Relaxed structures: Cr3Ir

In Cr3Ir, a fraction x of the Ir atoms was replaced by Co. Every composition used one cell of 12 atoms with 3 of these sites, and the atoms and the lattice relaxed.

Cr3Ir (Immm), relaxed in PBEsol (VASP):
{"group": "Immm", "cell": {"a": 2.852, "b": 4.164, "c": 8.073}, "sites": [["Cr", "2a", 0, 0, 0], ["Cr", "4j", 0, 0.5, 0.2685], ["Ir", "2c", 0, 0, 0.5]]}

Cr3Ir (Immm), relaxed in rMS-RPBEl (VASP):
{"group": "Immm", "cell": {"a": 2.85, "b": 4.165, "c": 8.125}, "sites": [["Cr", "2a", 0, 0, 0], ["Cr", "4j", 0, 0.5, 0.2668], ["Ir", "2c", 0, 0, 0.5]]}

Cr9CoIr2 (Immm), spin-polarized, relaxed in r2SCAN (VASP) (doubtful):
{"group": "Immm", "cell": {"a": 4.05, "b": 8.086, "c": 9.696}, "sites": [["Co", "2d", 0, 0.5, 0], ["Cr", "2a", 0, 0, 0], ["Cr", "4h", 0, 0.2518, 0.5], ["Cr", "4i", 0, 0, 0.349], ["Cr", "8l", 0, 0.2437, 0.1519], ["Ir", "4j", 0, 0.5, 0.3125]]}

Cr9CoIr2 (Immm), spin-polarized, relaxed in rMS-RPBEl (VASP):
{"group": "Immm", "cell": {"a": 4.096, "b": 8.037, "c": 8.616}, "sites": [["Co", "2b", 0, 0.5, 0.5], ["Cr", "2c", 0, 0, 0.5], ["Cr", "4g", 0, 0.2301, 0], ["Cr", "4i", 0, 0, 0.1616], ["Cr", "8l", 0, 0.24, 0.3354], ["Ir", "4j", 0, 0.5, 0.1646]]}

Cr3Co (Immm), spin-polarized, relaxed in PBEsol (VASP):
{"group": "Immm", "cell": {"a": 2.853, "b": 3.945, "c": 7.777}, "sites": [["Co", "2c", 0, 0, 0.5], ["Cr", "2a", 0, 0, 0], ["Cr", "4j", 0, 0.5, 0.2607]]}

Cr3Co (Immm), spin-polarized, relaxed in r2SCAN (VASP) (doubtful):
{"group": "Immm", "cell": {"a": 2.853, "b": 3.964, "c": 7.918}, "sites": [["Co", "2c", 0, 0, 0.5], ["Cr", "2a", 0, 0, 0], ["Cr", "4j", 0, 0.5, 0.2569]]}
